Relaxed structures: Pt2B

One point defect at a time was put into Pt2B: Pt vacancy; Pt interstitial; H interstitial. The perfect cell has 24 atoms. Its lattice was held, and the atoms relaxed.

Pt2B (Fddd), relaxed in PBEsol:
{"group": "Fddd", "origin": 2, "cell": {"a": 6.702, "b": 8.592, "c": 10.746}, "sites": [["B", "16g", 0.125, 0.125, 0.406], ["Pt", "32h", 0.0858, 0.3477, 0.4999]]}

A neutral Pt vacancy in Pt2B (Fddd), 24-atom cell, relaxed in r2SCAN:
23
Lattice="-6.6677 0 0 0 -4.3932 -5.3804 0 -4.3932 5.3804" pbc="T T T"
Pt -1.487 -4.616 -3.975
B -3.225 -4.742 -2.816
B -0.078 -4.064 -2.446
Pt -4.851 -4.167 -1.643
Pt -0.095 -6.144 -1.377
Pt -6.52 -1.971 -1.367
Pt -3.448 -1.8 -1.268
Pt -3.196 -6.366 -1.215
Pt -1.776 -3.977 -1.221
B -5.032 -6.49 -0.17
B -1.623 -1.877 -0.126
B -4.964 -2.634 0.053
B -1.716 -6.955 0.302
Pt -4.856 -4.607 1.175
Pt -6.511 -6.82 1.325
Pt -0.037 -2.566 1.293
Pt -3.597 -7.196 1.413
Pt -1.852 -4.875 1.434
Pt -3.308 -2.254 1.425
B -6.657 -4.567 2.464
B -3.295 -3.982 2.809
Pt -5.1 -3.951 3.89
Pt -1.529 -4.18 4.073

A neutral Pt vacancy in Pt2B (Fddd), 24-atom cell, relaxed in PBEsol:
23
Lattice="-6.7021 0 0 0 -4.296 -5.3732 0 -4.296 5.3732" pbc="T T T"
Pt -1.487 -4.482 -3.961
B -3.264 -4.615 -2.847
B -0.076 -3.976 -2.423
Pt -4.866 -4.153 -1.585
Pt -0.168 -6.009 -1.386
Pt -6.519 -1.981 -1.369
Pt -3.506 -1.739 -1.316
Pt -3.178 -6.283 -1.249
Pt -1.826 -3.87 -1.221
B -5.059 -6.2 -0.246
B -1.645 -1.863 -0.144
B -4.982 -2.557 0.086
B -1.709 -6.777 0.313
Pt -4.848 -4.477 1.234
Pt -6.501 -6.645 1.306
Pt -0.052 -2.509 1.295
Pt -3.616 -7.018 1.406
Pt -1.862 -4.758 1.417
Pt -3.284 -2.208 1.386
B -6.684 -4.509 2.451
B -3.326 -3.954 2.874
Pt -5.174 -3.839 3.935
Pt -1.504 -4.148 4.072

A neutral Pt interstitial in Pt2B (Fddd), 24-atom cell, relaxed in r2SCAN:
25
Lattice="-6.6677 0 0 0 -4.3932 -5.3804 0 -4.3932 5.3804" pbc="T T T"
Pt -2.015 -4.539 -3.847
B -3.389 -3.322 -2.609
B -0.429 -4.513 -2.239
Pt -4.766 -4.757 -2.088
Pt -4.825 -1.746 -2.069
Pt -2.456 -7.207 -1.439
Pt -2.329 -1.791 -1.41
Pt -2.31 -4.511 -1.048
Pt -0.033 -6.109 -0.712
Pt -0.028 -3.098 -0.627
B -4.428 -6.346 -0.524
B -5.299 -1.392 -0.019
B -1.296 -7.465 0.232
B -1.611 -2.111 0.567
Pt -4.771 -8.213 0.676
Pt -4.99 -4.588 0.726
Pt -3.687 -2.217 1.014
Pt -2.954 -6.265 1.184
Pt -1.508 -3.973 1.644
Pt -6.52 -1.738 1.767
Pt -0.354 -6.822 1.998
B -6.357 -4.807 2.367
B -3.217 -4.569 2.763
Pt -4.905 -3.365 3.187
Pt -0.274 -4.607 4.54

A neutral Pt interstitial in Pt2B (Fddd), 24-atom cell, relaxed in PBEsol:
25
Lattice="-6.7021 0 0 0 -4.296 -5.3732 0 -4.296 5.3732" pbc="T T T"
Pt -4.799 -3.781 -4.644
Pt -2.008 -4.456 -3.823
B -3.386 -3.256 -2.607
B -0.426 -4.399 -2.269
Pt -4.848 -1.735 -2.073
Pt -4.78 -4.673 -2.046
Pt -2.433 -7.072 -1.501
Pt -2.351 -1.672 -1.453
Pt -2.344 -4.378 -1.044
Pt -0.065 -5.939 -0.702
Pt -0.031 -3.033 -0.647
B -4.501 -6.205 -0.456
B -5.282 -1.426 -0.016
B -1.336 -7.285 0.223
B -1.592 -2.047 0.508
Pt -5.047 -4.481 0.8
Pt -3.652 -2.203 1.019
Pt -2.978 -6.142 1.13
Pt -1.48 -3.914 1.594
Pt -6.534 -1.726 1.77
Pt -0.353 -6.666 1.989
B -6.418 -4.662 2.465
B -3.303 -4.409 2.575
Pt -4.93 -3.265 3.269
Pt -0.257 -4.513 4.593

A neutral H interstitial in Pt2B (Fddd), 24-atom cell, relaxed in r2SCAN:
{"group": "P2", "cell": {"a": 6.946, "b": 6.668, "c": 6.946, "beta": 101.54}, "sites": [["B", "2e", 0.2163, 0.489, 0.7844], ["B", "2e", 0.2173, 0.2429, 0.2862], ["B", "2e", 0.2861, 0.9925, 0.712], ["B", "2e", 0.2906, 0.7386, 0.2207], ["H", "1a", 0, 0.9611, 0], ["Pt", "2e", 0.0921, 0.5352, 0.342], ["Pt", "2e", 0.0934, 0.1985, 0.8408], ["Pt", "2e", 0.1572, 0.9483, 0.4086], ["Pt", "2e", 0.162, 0.7858, 0.9075], ["Pt", "2e", 0.3432, 0.4475, 0.0931], ["Pt", "2e", 0.3438, 0.2853, 0.5921], ["Pt", "2e", 0.405, 0.6966, 0.6551], ["Pt", "2e", 0.4099, 0.0343, 0.1587]]}

A neutral H interstitial in Pt2B (Fddd), 24-atom cell, relaxed in PBEsol:
{"group": "P2", "cell": {"a": 6.879, "b": 6.702, "c": 6.879, "beta": 102.71}, "sites": [["B", "2e", 0.2196, 0.2428, 0.2818], ["B", "2e", 0.2206, 0.4889, 0.7816], ["B", "2e", 0.2823, 0.9925, 0.7146], ["B", "2e", 0.2879, 0.739, 0.2251], ["H", "1a", 0, 0.9602, 0], ["Pt", "2e", 0.0954, 0.5309, 0.3455], ["Pt", "2e", 0.0986, 0.2018, 0.8462], ["Pt", "2e", 0.1524, 0.952, 0.4035], ["Pt", "2e", 0.1576, 0.7824, 0.9037], ["Pt", "2e", 0.3472, 0.2815, 0.5958], ["Pt", "2e", 0.3479, 0.4519, 0.0978], ["Pt", "2e", 0.4001, 0.7005, 0.6506], ["Pt", "2e", 0.406, 0.0308, 0.155]]}
